Relaxed structures: AgAl3

Films of AgAl3 were cut with (001), (100), (110) or (101) faces. Each has the bulk's composition, and bare surfaces. Indices refer to the conventional cell of the ordered crystal (P4/nmm). On the cubic axes of the simpler crystal in which Al and Ag aren't told apart, (001) is of the type {100}, (100) is of the type {110}, (110) is of the type {100} and (101) is of the type {441}. The in-plane lattice was held at the bulk's, and all atoms relaxed.

AgAl3 (P4/nmm), relaxed in r2SCAN:
{"group": "P4/nmm", "origin": 2, "cell": {"a": 2.86, "c": 15.91}, "sites": [["Ag", "2c", 0.25, 0.25, 0.8098], ["Al", "2c", 0.25, 0.25, 0.0628], ["Al", "2c", 0.25, 0.25, 0.3146], ["Al", "2c", 0.25, 0.25, 0.562]]}

AgAl3 (P4/nmm), relaxed in PBEsol:
{"group": "P4/nmm", "origin": 2, "cell": {"a": 2.873, "c": 15.768}, "sites": [["Ag", "2c", 0.25, 0.25, 0.8108], ["Al", "2c", 0.25, 0.25, 0.0637], ["Al", "2c", 0.25, 0.25, 0.3112], ["Al", "2c", 0.25, 0.25, 0.5631]]}

The (001) surface of AgAl3 (P4/nmm), 15.8 Å film, relaxed in r2SCAN:
8
Lattice="2.8604 0 0 0 2.8604 0 0 0 26.7619" pbc="T T F"
Al 0 1.43 6.353
Ag 1.43 0 8.453
Al 0 1.43 10.394
Al 1.43 0 12.375
Al 0 1.43 14.387
Al 1.43 0 16.368
Ag 0 1.43 18.309
Al 1.43 0 20.409

The (001) surface of AgAl3 (P4/nmm), 15.8 Å film, relaxed in PBEsol:
8
Lattice="2.8731 0 0 0 2.8731 0 0 0 26.7619" pbc="T T F"
Al 0 1.437 6.424
Ag 1.437 0 8.477
Al 0 1.437 10.371
Al 1.437 0 12.369
Al 0 1.437 14.393
Al 1.437 0 16.391
Ag 0 1.437 18.285
Al 1.437 0 20.337

The (100) surface of AgAl3 (P4/nmm), 12.9 Å film, relaxed in r2SCAN:
36
Lattice="2.8604 0 0 0 15.9087 0 0 0 24.4913" pbc="T T F"
Al 0 5.094 6.591
Al 0 8.978 6.593
Ag 0 12.866 6.571
Al 0 0.883 6.713
Ag 1.43 3.016 7.709
Al 1.43 10.977 7.878
Al 1.43 14.773 7.903
Al 1.43 6.99 7.955
Al 0 1.04 9.431
Al 0 4.972 9.357
Al 0 8.952 9.366
Ag 0 12.877 9.473
Ag 1.43 3.06 10.783
Al 1.43 6.968 10.775
Al 1.43 10.873 10.799
Al 1.43 14.923 10.828
Al 0 1.085 12.246
Al 0 5.024 12.246
Al 0 8.891 12.246
Ag 0 12.883 12.246
Ag 1.43 3.06 13.708
Al 1.43 6.968 13.717
Al 1.43 10.873 13.692
Al 1.43 14.923 13.664
Ag 0 12.877 15.018
Al 0 1.04 15.06
Al 0 4.972 15.134
Al 0 8.952 15.125
Al 1.43 6.99 16.536
Al 1.43 10.977 16.614
Al 1.43 14.773 16.588
Ag 1.43 3.016 16.782
Al 0 0.883 17.779
Al 0 5.094 17.9
Al 0 8.978 17.899
Ag 0 12.866 17.92

The (100) surface of AgAl3 (P4/nmm), 12.9 Å film, relaxed in PBEsol:
36
Lattice="2.8731 0 0 0 15.767 0 0 0 24.4913" pbc="T T F"
Ag 0 12.765 6.547
Al 0 5.031 6.566
Al 0 8.893 6.569
Al 0 0.872 6.688
Ag 1.437 2.981 7.72
Al 1.437 10.923 7.849
Al 1.437 14.612 7.89
Al 1.437 6.919 7.957
Al 0 4.883 9.343
Al 0 1.051 9.416
Al 0 8.898 9.357
Ag 0 12.765 9.471
Ag 1.437 3.026 10.788
Al 1.437 6.895 10.771
Al 1.437 10.815 10.8
Al 1.437 14.772 10.817
Al 0 1.086 12.246
Al 0 4.945 12.246
Al 0 8.825 12.246
Ag 0 12.783 12.246
Ag 1.437 3.026 13.704
Al 1.437 6.895 13.72
Al 1.437 10.815 13.691
Al 1.437 14.772 13.675
Ag 0 12.765 15.021
Al 0 1.051 15.075
Al 0 4.883 15.148
Al 0 8.898 15.134
Al 1.437 6.919 16.535
Al 1.437 10.923 16.642
Al 1.437 14.612 16.601
Ag 1.437 2.981 16.771
Al 0 0.872 17.803
Al 0 5.031 17.925
Al 0 8.893 17.922
Ag 0 12.765 17.945

The (110) surface of AgAl3 (P4/nmm), 10.2 Å film, relaxed in r2SCAN:
40
Lattice="15.9087 0 0 0 4.0452 0 0 0 21.1256" pbc="T T F"
Ag 2.989 1.011 6.514
Al 6.922 1.011 6.508
Al 10.935 1.011 6.496
Al 14.976 1.011 6.456
Al 0.932 3.034 6.456
Al 4.973 3.034 6.496
Al 8.987 3.034 6.508
Ag 12.92 3.034 6.514
Al 0.968 1.011 8.514
Al 4.968 1.011 8.521
Al 8.964 1.011 8.519
Ag 12.912 1.011 8.543
Ag 2.997 3.034 8.543
Al 6.944 3.034 8.519
Al 10.941 3.034 8.521
Al 14.94 3.034 8.514
Ag 2.964 1.011 10.563
Al 6.955 1.011 10.563
Al 10.923 1.011 10.563
Al 14.948 1.011 10.563
Al 0.961 3.034 10.563
Al 4.986 3.034 10.563
Al 8.953 3.034 10.563
Ag 12.944 3.034 10.563
Al 0.968 1.011 12.612
Al 4.968 1.011 12.605
Al 8.964 1.011 12.607
Ag 12.912 1.011 12.582
Ag 2.997 3.034 12.582
Al 6.944 3.034 12.607
Al 10.941 3.034 12.605
Al 14.94 3.034 12.612
Ag 2.989 1.011 14.611
Al 6.922 1.011 14.618
Al 10.935 1.011 14.629
Al 4.973 3.034 14.629
Al 8.987 3.034 14.618
Ag 12.92 3.034 14.611
Al 14.976 1.011 14.67
Al 0.932 3.034 14.67

The (110) surface of AgAl3 (P4/nmm), 10.2 Å film, relaxed in PBEsol:
40
Lattice="15.767 0 0 0 4.0632 0 0 0 21.1256" pbc="T T F"
Al 14.808 1.016 6.425
Al 0.959 3.047 6.425
Ag 2.924 1.016 6.522
Al 6.839 1.016 6.478
Al 10.925 1.016 6.459
Al 4.842 3.047 6.459
Al 8.928 3.047 6.478
Ag 12.843 3.047 6.522
Al 0.971 1.016 8.506
Al 4.873 1.016 8.512
Al 8.901 1.016 8.51
Al 6.866 3.047 8.51
Al 10.894 3.047 8.512
Al 14.796 3.047 8.506
Ag 12.808 1.016 8.564
Ag 2.959 3.047 8.564
Ag 2.923 1.016 10.563
Al 6.884 1.016 10.563
Al 10.868 1.016 10.563
Al 14.803 1.016 10.563
Al 0.964 3.047 10.563
Al 4.899 3.047 10.563
Al 8.883 3.047 10.563
Ag 12.844 3.047 10.563
Al 0.971 1.016 12.62
Al 4.873 1.016 12.614
Al 8.901 1.016 12.616
Ag 12.808 1.016 12.562
Ag 2.959 3.047 12.562
Al 6.866 3.047 12.616
Al 10.894 3.047 12.614
Al 14.796 3.047 12.62
Ag 2.924 1.016 14.603
Al 6.839 1.016 14.647
Al 8.928 3.047 14.647
Ag 12.843 3.047 14.603
Al 10.925 1.016 14.666
Al 14.808 1.016 14.7
Al 0.959 3.047 14.7
Al 4.842 3.047 14.666

The (101) surface of AgAl3 (P4/nmm), 11.3 Å film, relaxed in r2SCAN:
32
Lattice="16.1638 0 0 0 2.8604 0 0 0 23.9592" pbc="T T F"
Al 4.706 1.43 6.647
Al 14.841 0 6.989
Al 8.694 1.43 7.313
Ag 2.573 0 7.582
Ag 12.646 1.43 7.844
Al 6.468 0 8.243
Al 0.444 1.43 8.603
Al 10.529 0 8.837
Al 4.325 1.43 9.401
Al 14.34 0 9.721
Al 8.248 1.43 10.003
Ag 2.154 0 10.453
Ag 12.133 1.43 10.73
Al 6.081 0 11.109
Al 16.108 1.43 11.447
Al 9.919 0 11.725
Al 3.909 1.43 12.234
Al 13.883 0 12.512
Al 7.747 1.43 12.85
Ag 1.695 0 13.229
Ag 11.674 1.43 13.506
Al 5.58 0 13.956
Al 15.652 1.43 14.238
Al 9.503 0 14.558
Al 3.299 1.43 15.122
Al 13.383 0 15.356
Al 7.359 1.43 15.716
Ag 1.182 0 16.115
Ag 11.255 1.43 16.377
Al 5.134 0 16.646
Al 15.15 1.43 16.971
Al 9.122 0 17.312

The (101) surface of AgAl3 (P4/nmm), 11.3 Å film, relaxed in PBEsol:
32
Lattice="16.0266 0 0 0 2.8731 0 0 0 23.9592" pbc="T T F"
Al 4.671 1.437 6.6
Al 14.765 0 7
Al 8.663 1.437 7.306
Ag 2.571 0 7.55
Ag 12.594 1.437 7.865
Al 6.424 0 8.216
Al 0.498 1.437 8.598
Al 10.508 0 8.843
Al 4.264 1.437 9.365
Al 14.226 0 9.737
Al 8.206 1.437 10.006
Ag 2.145 0 10.433
Ag 12.041 1.437 10.749
Al 6.02 0 11.093
Al 15.999 1.437 11.441
Al 9.876 0 11.75
Al 3.834 1.437 12.21
Al 13.738 0 12.518
Al 7.691 1.437 12.866
Ag 1.67 0 13.211
Ag 11.566 1.437 13.526
Al 5.505 0 13.954
Al 15.511 1.437 14.222
Al 9.446 0 14.595
Al 3.202 1.437 15.117
Al 13.212 0 15.361
Al 7.286 1.437 15.743
Ag 1.116 0 16.095
Ag 11.139 1.437 16.409
Al 5.047 0 16.653
Al 14.972 1.437 16.959
Al 9.039 0 17.359
